Relaxed structures: SrB6

A uniaxial stress strained SrB6 along [110]. Positive strain is tensile. The atoms and the rest of the lattice relaxed, so that the only stress is the imposed one.

SrB6 (Pm-3m), relaxed in r2SCAN+D3(BJ) (GPAW):
{"group": "Pm-3m", "cell": {"a": 4.174}, "sites": [["B", "6f", 0.2032, 0.5, 0.5], ["Sr", "1a", 0, 0, 0]]}

SrB6 (Pm-3m), -0.75% uniaxial strain along [110], relaxed in r2SCAN (VASP):
{"group": "Cmmm", "cell": {"a": 5.882, "b": 5.947, "c": 4.191}, "sites": [["B", "4l", 0, 0.5, 0.2032], ["B", "8q", 0.149, 0.3521, 0.5], ["Sr", "2a", 0, 0, 0]]}

SrB6 (Pm-3m), -0.75% uniaxial strain along [110], relaxed in PBEsol (Quantum ESPRESSO):
{"group": "Cmmm", "cell": {"a": 5.857, "b": 5.924, "c": 4.174}, "sites": [["B", "4l", 0, 0.5, 0.2027], ["B", "8q", 0.1493, 0.3519, 0.5], ["Sr", "2a", 0, 0, 0]]}

SrB6 (Pm-3m), -0.75% uniaxial strain along [110], relaxed in r2SCAN+D3(BJ) (GPAW):
{"group": "Cmmm", "cell": {"a": 5.859, "b": 5.924, "c": 4.175}, "sites": [["B", "4l", 0, 0.5, 0.2032], ["B", "8q", 0.149, 0.3521, 0.5], ["Sr", "2a", 0, 0, 0]]}

SrB6 (Pm-3m), -1.5% uniaxial strain along [110], relaxed in r2SCAN (VASP):
{"group": "Cmmm", "cell": {"a": 5.837, "b": 5.968, "c": 4.192}, "sites": [["B", "4l", 0, 0.5, 0.2032], ["B", "8q", 0.1497, 0.3526, 0.5], ["Sr", "2a", 0, 0, 0]]}

SrB6 (Pm-3m), -1.5% uniaxial strain along [110], relaxed in PBEsol (Quantum ESPRESSO):
{"group": "Cmmm", "cell": {"a": 5.813, "b": 5.948, "c": 4.174}, "sites": [["B", "4l", 0, 0.5, 0.2027], ["B", "8q", 0.15, 0.3524, 0.5], ["Sr", "2a", 0, 0, 0]]}

SrB6 (Pm-3m), -1.5% uniaxial strain along [110], relaxed in r2SCAN+D3(BJ) (GPAW):
{"group": "Cmmm", "cell": {"a": 5.815, "b": 5.945, "c": 4.176}, "sites": [["B", "4l", 0, 0.5, 0.2032], ["B", "8q", 0.1497, 0.3526, 0.5], ["Sr", "2a", 0, 0, 0]]}

SrB6 (Pm-3m), -2.25% uniaxial strain along [110], relaxed in r2SCAN (VASP):
{"group": "Cmmm", "cell": {"a": 5.793, "b": 5.99, "c": 4.193}, "sites": [["B", "4l", 0, 0.5, 0.2033], ["B", "8q", 0.1504, 0.3531, 0.5], ["Sr", "2a", 0, 0, 0]]}

SrB6 (Pm-3m), -2.25% uniaxial strain along [110], relaxed in PBEsol (Quantum ESPRESSO):
{"group": "Cmmm", "cell": {"a": 5.769, "b": 5.971, "c": 4.175}, "sites": [["B", "4l", 0, 0.5, 0.2027], ["B", "8q", 0.1507, 0.353, 0.5], ["Sr", "2a", 0, 0, 0]]}

SrB6 (Pm-3m), -2.25% uniaxial strain along [110], relaxed in AM05 (ABINIT):
{"group": "Cmmm", "cell": {"a": 5.776, "b": 5.978, "c": 4.18}, "sites": [["B", "4l", 0, 0.5, 0.2028], ["B", "8q", 0.1507, 0.353, 0.5], ["Sr", "2a", 0, 0, 0]]}

SrB6 (Pm-3m), -2.25% uniaxial strain along [110], relaxed in r2SCAN+D3(BJ) (GPAW):
{"group": "Cmmm", "cell": {"a": 5.771, "b": 5.967, "c": 4.177}, "sites": [["B", "4l", 0, 0.5, 0.2032], ["B", "8q", 0.1504, 0.3531, 0.5], ["Sr", "2a", 0, 0, 0]]}

SrB6 (Pm-3m), -2.25% uniaxial strain along [110], other dimensions held, relaxed in r2SCAN (VASP):
{"group": "Cmmm", "cell": {"a": 5.793, "b": 5.926, "c": 4.19}, "sites": [["B", "4l", 0, 0.5, 0.2032], ["B", "8q", 0.15, 0.3524, 0.5], ["Sr", "2a", 0, 0, 0]]}

SrB6 (Pm-3m), -2.25% uniaxial strain along [110], other dimensions held, relaxed in PBEsol (Quantum ESPRESSO):
{"group": "Cmmm", "cell": {"a": 5.769, "b": 5.902, "c": 4.173}, "sites": [["B", "4l", 0, 0.5, 0.2026], ["B", "8q", 0.1502, 0.3523, 0.5], ["Sr", "2a", 0, 0, 0]]}

SrB6 (Pm-3m), -2.25% uniaxial strain along [110], other dimensions held, relaxed in r2SCAN+D3(BJ) (GPAW):
{"group": "Cmmm", "cell": {"a": 5.771, "b": 5.904, "c": 4.175}, "sites": [["B", "4l", 0, 0.5, 0.2031], ["B", "8q", 0.15, 0.3524, 0.5], ["Sr", "2a", 0, 0, 0]]}
